Relaxed structures: RbK3Au2P2

One point defect at a time was put into RbK3Au2P2: P vacancy (site 1 of 2); Rb vacancy; Au-on-Rb antisite. The perfect cell has 32 atoms. Its lattice was held, and the atoms relaxed.

RbK3Au2P2 (Pm), relaxed in PBEsol:
{"group": "Pm", "cell": {"a": 6.116, "b": 6.156, "c": 6.209, "beta": 106.16}, "sites": [["Au", "2c", 0.4697, 0.2511, 0.8176], ["K", "1a", 0.657, 0, 0.3388], ["K", "1b", 0.2883, 0.5, 0.2981], ["K", "1b", 0.9402, 0.5, 0.6392], ["P", "1a", 0.2335, 0, 0.5635], ["P", "1b", 0.7137, 0.5, 0.0691], ["Rb", "1a", 0.0039, 0, 0.9989]]}

RbK3Au2P2 (Pm), relaxed in r2SCAN+D3(BJ):
{"group": "Pm", "cell": {"a": 6.092, "b": 6.139, "c": 6.203, "beta": 105.72}, "sites": [["Au", "2c", 0.4697, 0.2514, 0.8175], ["K", "1a", 0.6588, 0, 0.3381], ["K", "1b", 0.2863, 0.5, 0.2987], ["K", "1b", 0.9398, 0.5, 0.6384], ["P", "1a", 0.2323, 0, 0.5615], ["P", "1b", 0.715, 0.5, 0.0719], ["Rb", "1a", 0.0044, 0, 0.9992]]}

A neutral P vacancy (site 1 of 2) in RbK3Au2P2 (Pm), 32-atom cell, spin-polarized, relaxed in r2SCAN:
31
Lattice="-4.3832 -6.2575 -6.0195 4.3832 -6.2575 6.0195 -7.9085 0 5.9911" pbc="T T T"
Rb -4.404 -6.257 -5.923
Au -2.703 -7.596 -1.13
Au -2.703 -4.919 -1.13
Rb -5.94 -6.257 -0.202
P -1.952 -9.376 0.363
P -1.952 -3.139 0.363
K -4.949 -9.343 1.809
K 1.224 -9.335 1.841
K -4.949 -3.171 1.809
K 1.224 -3.18 1.841
K -2.624 -6.257 1.945
K -8.758 -6.257 2.049
P -5.59 -6.257 3.32
P 0.408 -6.257 3.405
K -7.653 -9.408 3.85
K -1.584 -9.219 3.827
K -1.584 -3.296 3.827
K -7.653 -3.107 3.85
Au 1.392 -7.862 4.896
Au -4.67 -7.839 4.881
Au -4.67 -4.675 4.881
Au 1.392 -4.652 4.896
Au -4.736 -10.958 4.955
Au -4.736 -1.557 4.955
Rb -7.698 -6.257 5.979
Rb -1.774 -6.257 6.036
P -3.684 -9.39 6.438
P -3.684 -3.125 6.438
K 1.453 -6.257 7.956
K -4.473 -6.257 8.08
P -1.408 -6.257 9.474

A neutral P vacancy (site 1 of 2) in RbK3Au2P2 (Pm), 32-atom cell, spin-polarized, relaxed in PBEsol (doubtful):
31
Lattice="-4.368 -6.1561 -5.9785 4.368 -6.1561 5.9785 -7.8634 0 5.9375" pbc="T T T"
Rb -4.354 -6.156 -5.926
Au -2.805 -7.486 -1.093
Au -2.805 -4.826 -1.093
Rb -5.976 -6.156 -0.111
P -1.923 -9.201 0.357
P -1.923 -3.111 0.357
K -4.902 -9.2 1.773
K 1.248 -9.134 1.771
K 1.248 -3.178 1.771
K -4.902 -3.112 1.773
K -2.654 -6.156 1.998
K -8.785 -6.156 2.059
P -5.631 -6.156 3.306
P 0.417 -6.156 3.36
K -7.605 -9.248 3.79
K -1.53 -9.103 3.799
K -1.53 -3.209 3.799
K -7.605 -3.064 3.79
Au -4.678 -10.776 4.895
Au -4.655 -7.701 4.851
Au 1.415 -7.731 4.858
Au -4.655 -4.611 4.851
Au 1.415 -4.581 4.858
Au -4.678 -1.536 4.895
Rb -7.734 -6.156 5.925
Rb -1.729 -6.156 5.987
P -3.622 -9.23 6.377
P -3.622 -3.082 6.377
K 1.513 -6.156 7.942
K -4.427 -6.156 8.011
P -1.362 -6.156 9.37

A neutral P vacancy (site 1 of 2) in RbK3Au2P2 (Pm), 32-atom cell, spin-polarized, relaxed in r2SCAN+D3(BJ):
31
Lattice="-4.3715 -6.1387 -6.0007 4.3715 -6.1387 6.0007 -7.8126 0 5.9179" pbc="T T T"
Rb -4.358 -6.139 -5.876
Au -2.76 -7.481 -1.156
Au -2.76 -4.796 -1.156
Rb -5.915 -6.139 -0.198
P -1.9 -9.191 0.389
P -1.9 -3.086 0.389
K -4.89 -9.176 1.762
K 1.225 -9.127 1.798
K 1.225 -3.151 1.798
K -4.89 -3.101 1.762
K -2.616 -6.139 1.944
K -8.714 -6.139 2.016
P -5.58 -6.139 3.265
P 0.424 -6.139 3.372
K -7.571 -9.228 3.776
K -1.527 -9.056 3.793
K -1.527 -3.221 3.793
K -7.571 -3.049 3.776
Au -4.615 -7.686 4.831
Au -4.615 -4.591 4.831
Au -4.66 -10.747 4.896
Au 1.422 -7.725 4.872
Au 1.422 -4.552 4.872
Au -4.66 -1.53 4.896
Rb -7.663 -6.139 5.906
Rb -1.71 -6.139 5.993
P -3.592 -9.208 6.394
P -3.592 -3.069 6.394
K 1.519 -6.139 7.944
K -4.387 -6.139 8.009
P -1.358 -6.139 9.383

A neutral Rb vacancy in RbK3Au2P2 (Pm), 32-atom cell, relaxed in r2SCAN:
31
Lattice="-4.3832 -6.2575 -6.0195 4.3832 -6.2575 6.0195 -7.9085 0 5.9911" pbc="T T T"
P -3.929 -6.257 -2.643
Au -2.975 -7.817 -1.125
Au -2.975 -4.698 -1.125
Rb -6.089 -6.257 -0.023
P -2.013 -9.368 0.385
P -2.013 -3.147 0.385
K 1.158 -9.667 1.67
K 1.158 -2.848 1.67
K -4.95 -9.418 1.882
K -4.95 -3.097 1.882
K -8.828 -6.257 2.031
K -2.685 -6.257 1.986
P -5.642 -6.257 3.401
P 0.401 -6.257 3.378
K -1.544 -9.403 3.835
K -1.544 -3.112 3.835
K -7.683 -9.75 3.988
K -7.683 -2.765 3.988
Au 1.38 -7.863 4.842
Au 1.38 -4.652 4.842
Au -4.702 -7.82 4.939
Au -4.702 -4.695 4.939
Au -4.604 -10.924 4.955
Au -4.604 -1.59 4.955
Rb -7.882 -6.257 5.94
Rb -1.693 -6.257 6.071
P -3.656 -9.329 6.476
P -3.656 -3.185 6.476
K 2.158 -6.257 7.609
K -4.53 -6.257 8.062
P -1.125 -6.257 9.471

A neutral Rb vacancy in RbK3Au2P2 (Pm), 32-atom cell, relaxed in PBEsol:
31
Lattice="-4.368 -6.1561 -5.9785 4.368 -6.1561 5.9785 -7.8634 0 5.9375" pbc="T T T"
P -3.926 -6.156 -2.634
Au -2.959 -7.688 -1.114
Au -2.959 -4.624 -1.114
Rb -6.052 -6.156 -0.022
P -1.984 -9.218 0.39
P -1.984 -3.094 0.39
K 1.159 -9.527 1.64
K 1.159 -2.786 1.64
K -4.911 -9.27 1.845
K -4.911 -3.043 1.845
K -8.777 -6.156 2.035
K -2.682 -6.156 1.989
P 0.384 -6.156 3.348
P -5.63 -6.156 3.364
K -1.534 -9.251 3.802
K -1.534 -3.061 3.802
K -7.642 -9.585 3.944
K -7.642 -2.727 3.944
Au 1.377 -7.735 4.81
Au 1.377 -4.577 4.81
Au -4.574 -10.755 4.909
Au -4.675 -7.696 4.897
Au -4.675 -4.616 4.897
Au -4.574 -1.557 4.909
Rb -7.834 -6.156 5.9
Rb -1.684 -6.156 6.023
P -3.62 -9.184 6.431
P -3.62 -3.128 6.431
K 2.147 -6.156 7.574
K -4.525 -6.156 7.995
P -1.117 -6.156 9.371

A neutral Rb vacancy in RbK3Au2P2 (Pm), 32-atom cell, relaxed in r2SCAN+D3(BJ):
31
Lattice="-4.3715 -6.1387 -6.0007 4.3715 -6.1387 6.0007 -7.8126 0 5.9179" pbc="T T T"
P -3.937 -6.139 -2.669
Au -2.953 -7.667 -1.14
Au -2.953 -4.61 -1.14
Rb -6.032 -6.139 -0.033
P -1.972 -9.182 0.393
P -1.972 -3.095 0.393
K 1.152 -9.474 1.641
K 1.152 -2.803 1.641
K -4.898 -9.232 1.833
K -4.898 -3.045 1.833
K -8.745 -6.139 1.998
K -2.654 -6.139 1.978
P -5.603 -6.139 3.345
P 0.404 -6.139 3.338
K -1.509 -9.227 3.79
K -1.509 -3.05 3.79
K -7.591 -9.532 3.913
K -7.591 -2.746 3.913
Au 1.399 -7.712 4.822
Au 1.399 -4.565 4.822
Au -4.544 -10.724 4.898
Au -4.639 -7.675 4.895
Au -4.639 -4.603 4.895
Au -4.544 -1.554 4.898
Rb -7.786 -6.139 5.886
Rb -1.649 -6.139 6.022
P -3.573 -9.162 6.438
P -3.573 -3.115 6.438
K 2.123 -6.139 7.612
K -4.43 -6.139 8.022
P -1.104 -6.139 9.379

A neutral Au-on-Rb antisite in RbK3Au2P2 (Pm), 32-atom cell, relaxed in r2SCAN:
32
Lattice="-4.3832 -6.2575 -6.0195 4.3832 -6.2575 6.0195 -7.9085 0 5.9911" pbc="T T T"
P -3.953 -6.257 -3.099
Au -2.978 -7.763 -1.473
Au -2.978 -4.752 -1.473
Rb -5.983 -6.257 -0.22
P -2.227 -9.194 0.268
P -2.227 -3.321 0.268
Au -11.258 -6.257 0.503
K -2.728 -6.257 1.911
K -5.026 -9.331 2.009
K -5.026 -3.184 2.009
K -8.596 -6.257 2.154
P 0.337 -6.257 3.323
P -5.628 -6.257 3.393
K -1.609 -9.322 3.747
K -1.609 -3.193 3.747
K -7.786 -9.72 4.057
K -7.786 -2.795 4.057
Au 1.251 -7.944 4.753
Au 1.251 -4.571 4.753
Au -4.642 -7.771 4.963
Au -4.642 -4.744 4.963
Au -4.657 -10.821 5.187
Au -4.657 -1.693 5.187
Rb -7.936 -6.257 5.887
Rb -1.63 -6.257 6.171
P -3.507 -9.212 6.519
P -3.507 -3.302 6.519
K 2.24 -6.257 7.248
K -6.715 -9.388 7.604
K -6.715 -3.127 7.604
K -4.528 -6.257 8.161
P -1.65 -6.257 10.224

A neutral Au-on-Rb antisite in RbK3Au2P2 (Pm), 32-atom cell, relaxed in PBEsol:
32
Lattice="-4.368 -6.1561 -5.9785 4.368 -6.1561 5.9785 -7.8634 0 5.9375" pbc="T T T"
P -3.928 -6.156 -3.087
Au -2.964 -7.636 -1.453
Au -2.964 -4.676 -1.453
Rb -5.953 -6.156 -0.224
P -2.208 -9.051 0.283
P -2.208 -3.261 0.283
Au -11.188 -6.156 0.482
K -2.73 -6.156 1.91
K -4.996 -9.191 1.97
K -4.996 -3.121 1.97
K -8.55 -6.156 2.139
P 0.329 -6.156 3.284
P -5.617 -6.156 3.356
K -1.602 -9.181 3.707
K -1.602 -3.131 3.707
K -7.747 -9.549 4.024
K -7.747 -2.763 4.024
Au 1.243 -7.817 4.721
Au 1.243 -4.496 4.721
Au -4.613 -7.648 4.918
Au -4.613 -4.664 4.918
Au -4.639 -10.65 5.142
Au -4.639 -1.662 5.142
Rb -7.894 -6.156 5.843
Rb -1.623 -6.156 6.097
P -3.469 -9.067 6.467
P -3.469 -3.245 6.467
K 2.254 -6.156 7.207
K -6.658 -9.228 7.543
K -6.658 -3.084 7.543
K -4.504 -6.156 8.098
P -1.654 -6.156 10.125

A neutral Au-on-Rb antisite in RbK3Au2P2 (Pm), 32-atom cell, relaxed in r2SCAN+D3(BJ):
32
Lattice="-4.3715 -6.1387 -6.0007 4.3715 -6.1387 6.0007 -7.8126 0 5.9179" pbc="T T T"
P -3.956 -6.139 -3.115
Au -2.952 -7.621 -1.482
Au -2.952 -4.657 -1.482
Rb -5.909 -6.139 -0.208
P -2.175 -9.017 0.28
P -2.175 -3.26 0.28
Au -11.198 -6.139 0.406
K -2.705 -6.139 1.924
K -4.96 -9.175 1.97
K -4.96 -3.102 1.97
K -8.533 -6.139 2.081
P 0.329 -6.139 3.293
P -5.598 -6.139 3.354
K -1.566 -9.158 3.706
K -1.566 -3.119 3.706
K -7.682 -9.474 3.969
K -7.682 -2.803 3.969
Au 1.279 -7.784 4.741
Au 1.279 -4.493 4.741
Au -4.578 -7.63 4.925
Au -4.578 -4.647 4.925
Au -4.581 -10.635 5.093
Au -4.581 -1.642 5.093
Rb -7.857 -6.139 5.833
Rb -1.584 -6.139 6.153
P -3.429 -9.068 6.473
P -3.429 -3.209 6.473
K 2.168 -6.139 7.308
K -6.633 -9.187 7.504
K -6.633 -3.09 7.504
K -4.446 -6.139 8.121
P -1.614 -6.139 10.078
